Relaxed structures: Sn3SiO8

One point defect at a time was put into Sn3SiO8: O vacancy (next to 1 Si); O vacancy (next to 3 Sn). The perfect cell has 24 atoms. Its lattice was held, and the atoms relaxed.

A neutral O vacancy (next to 1 Si) in Sn3SiO8 (Cmmm), 24-atom cell, relaxed in PBE (GPAW) (doubtful: the result may have an error that comes from the set-up or the analysis):
23
Lattice="0 6.5954 0 -6.6143 0 0 3.3072 -3.2977 6.2138" pbc="T T T"
O -3.328 1.398 0.062
O -3.328 5.19 0.062
O -0.942 -0.004 1.333
O -4.527 3.294 1.389
O -2.081 3.294 1.354
Sn -0.019 3.294 1.493
Sn -3.949 -0.004 1.57
O -3.197 -1.281 3.103
Sn 0.078 -0.004 3.104
O -3.197 1.273 3.103
O -0.023 2.039 3.127
Sn -3.273 3.294 3.054
O -0.023 4.549 3.127
Sn -3.214 -0.004 4.706
O 2.029 3.294 4.742
O -1.136 -0.004 4.821
Sn -0.045 3.294 4.779
O 1.275 -0.004 4.877
O -2.148 3.294 4.856
Si 3.122 3.294 6.049
O -3.23 -1.451 6.204
Si 0.026 -0.004 6.211
O -3.23 1.444 6.204

A neutral O vacancy (next to 3 Sn) in Sn3SiO8 (Cmmm), 24-atom cell, relaxed in PBE (GPAW):
{"group": "Imm2", "cell": {"a": 6.614, "b": 12.428, "c": 6.595}, "sites": [["O", "2a", 0, 0, 0.3091], ["O", "2a", 0, 0, 0.6919], ["O", "2b", 0, 0.5, 0.7002], ["O", "4d", 0, 0.2499, 0.281], ["O", "4d", 0, 0.2532, 0.7138], ["O", "8e", 0.1826, 0.1379, 0.9958], ["O", "8e", 0.184, 0.3607, 0.0027], ["Si", "4d", 0, 0.2504, 0.9958], ["Sn", "2a", 0, 0, 0.0016], ["Sn", "2b", 0, 0.5, 0.0237], ["Sn", "4d", 0, 0.1314, 0.5006], ["Sn", "4d", 0, 0.3741, 0.4945]]}
